Relaxed structures: WMoSe4

One point defect at a time was put into WMoSe4: Mo interstitial; F interstitial. The perfect cell has 24 atoms. Its lattice was held, and the atoms relaxed.

WMoSe4 (P-6m2), relaxed in r2SCAN+rVV10:
{"group": "P-6m2", "cell": {"a": 3.305, "c": 13.116}, "sites": [["Mo", "1d", "1/3", "2/3", 0.5], ["Se", "2g", 0, 0, 0.1268], ["Se", "2i", "2/3", "1/3", 0.3737], ["W", "1e", "2/3", "1/3", 0]]}

A neutral Mo interstitial in WMoSe4 (P-6m2), 24-atom cell, spin-polarized, relaxed in r2SCAN+rVV10:
{"group": "P3m1", "cell": {"a": 6.61, "c": 13.116}, "sites": [["Mo", "1c", "2/3", "1/3", 0.2686], ["Mo", "1c", "2/3", "1/3", 0.502], ["Mo", "3d", 0.1589, 0.3178, 0.5054], ["Se", "1a", 0, 0, 0.3736], ["Se", "1a", 0, 0, 0.6364], ["Se", "1b", "1/3", "2/3", 0.1224], ["Se", "1b", "1/3", "2/3", 0.8647], ["Se", "3d", 0.0126, 0.5063, 0.3766], ["Se", "3d", 0.3301, 0.165, 0.8687], ["Se", "3d", 0.3432, 0.1716, 0.1224], ["Se", "3d", 0.5014, 0.0028, 0.6287], ["W", "1a", 0, 0, 0.9982], ["W", "3d", 0.0052, 0.5026, 0.9931]]}

A neutral Mo interstitial in WMoSe4 (P-6m2), 24-atom cell, spin-polarized, relaxed in rVV10:
{"group": "P3m1", "cell": {"a": 6.714, "c": 13.117}, "sites": [["Mo", "1c", "2/3", "1/3", 0.271], ["Mo", "1c", "2/3", "1/3", 0.5027], ["Mo", "3d", 0.1567, 0.3135, 0.5075], ["Se", "1a", 0, 0, 0.3717], ["Se", "1a", 0, 0, 0.6417], ["Se", "1b", "1/3", "2/3", 0.124], ["Se", "1b", "1/3", "2/3", 0.8607], ["Se", "3d", 0.0161, 0.508, 0.3754], ["Se", "3d", 0.3308, 0.1654, 0.865], ["Se", "3d", 0.3416, 0.1708, 0.1228], ["Se", "3d", 0.5016, 0.0032, 0.6316], ["W", "1a", 0, 0, 0.9963], ["W", "3d", 0.0063, 0.5031, 0.9918]]}

A neutral F interstitial in WMoSe4 (P-6m2), 24-atom cell, relaxed in r2SCAN+rVV10:
{"group": "P3m1", "cell": {"a": 6.61, "c": 13.116}, "sites": [["F", "1b", "1/3", "2/3", 0.7566], ["Mo", "1a", 0, 0, 0.4981], ["Mo", "3d", 0.5008, 0.0016, 0.4955], ["Se", "1b", "1/3", "2/3", 0.368], ["Se", "1b", "1/3", "2/3", 0.6093], ["Se", "1c", "2/3", "1/3", 0.1508], ["Se", "1c", "2/3", "1/3", 0.8976], ["Se", "3d", 0.165, 0.3301, 0.8991], ["Se", "3d", 0.1669, 0.3337, 0.1505], ["Se", "3d", 0.3314, 0.1657, 0.3708], ["Se", "3d", 0.3345, 0.1673, 0.6244], ["W", "1b", "1/3", "2/3", 0.0241], ["W", "3d", 0.333, 0.1665, 0.0249]]}

A neutral F interstitial in WMoSe4 (P-6m2), 24-atom cell, relaxed in rVV10:
{"group": "P3m1", "cell": {"a": 6.714, "c": 13.117}, "sites": [["F", "1b", "1/3", "2/3", 0.7619], ["Mo", "1a", 0, 0, 0.4986], ["Mo", "3d", 0.5017, 0.0033, 0.4952], ["Se", "1b", "1/3", "2/3", 0.3664], ["Se", "1b", "1/3", "2/3", 0.6096], ["Se", "1c", "2/3", "1/3", 0.1525], ["Se", "1c", "2/3", "1/3", 0.8948], ["Se", "3d", 0.1646, 0.3292, 0.8966], ["Se", "3d", 0.1669, 0.3338, 0.1521], ["Se", "3d", 0.3308, 0.1654, 0.3688], ["Se", "3d", 0.335, 0.1675, 0.6269], ["W", "1b", "1/3", "2/3", 0.0238], ["W", "3d", 0.3329, 0.1665, 0.0246]]}
